Relaxed structures: GeZrO4

Films of GeZrO4 with (100) faces were cut to different thicknesses. Each has the bulk's composition, and bare surfaces. Indices refer to the conventional cell of the ordered crystal (Cmmm). The in-plane lattice was held at the bulk's, and all atoms relaxed.

The (100) surface of GeZrO4 (Cmmm), 6.5 Å film, relaxed in r2SCAN (VASP):
12
Lattice="3.0664 0 0 0 6.6817 0 0 0 19.0152" pbc="T T F"
O 1.533 3.341 6.355
Zr 0 3.341 7.536
O 0 1.178 7.801
O 0 5.504 7.801
Ge 1.533 0 8.153
O 1.533 3.341 9.107
O 1.533 0 9.908
Ge 1.533 3.341 10.862
O 0 2.163 11.214
O 0 4.519 11.214
Zr 0 0 11.479
O 1.533 0 12.661

The (100) surface of GeZrO4 (Cmmm), 9.8 Å film, relaxed in r2SCAN (VASP):
18
Lattice="3.0664 0 0 0 6.6817 0 0 0 22.2804" pbc="T T F"
O 1.533 3.341 6.562
O 0 1.163 7.692
O 0 5.519 7.692
Zr 0 3.341 7.756
Ge 1.533 0 7.948
O 1.533 3.341 9.295
O 1.533 0 9.74
Zr 0 0 11.14
O 0 2.073 11.14
Ge 1.533 3.341 11.14
O 0 4.609 11.14
O 1.533 0 12.541
O 1.533 3.341 12.986
Ge 1.533 0 14.332
Zr 0 3.341 14.525
O 0 1.163 14.588
O 0 5.519 14.588
O 1.533 3.341 15.719

The (100) surface of GeZrO4 (Cmmm), 13.1 Å film, relaxed in r2SCAN (VASP):
24
Lattice="3.0664 0 0 0 6.6817 0 0 0 25.5456" pbc="T T F"
O 1.533 3.341 6.441
Zr 0 3.341 7.632
O 0 1.167 7.754
O 0 5.515 7.754
Ge 1.533 0 8.048
O 1.533 3.341 9.178
O 1.533 0 9.828
Ge 1.533 3.341 10.986
O 0 2.104 11.103
O 0 4.577 11.103
Zr 0 0 11.28
O 1.533 0 12.607
O 1.533 3.341 12.938
Zr 0 3.341 14.265
O 0 1.237 14.443
O 0 5.445 14.443
Ge 1.533 0 14.56
O 1.533 3.341 15.718
O 1.533 0 16.368
Ge 1.533 3.341 17.497
O 0 2.174 17.792
O 0 4.508 17.792
Zr 0 0 17.914
O 1.533 0 19.105
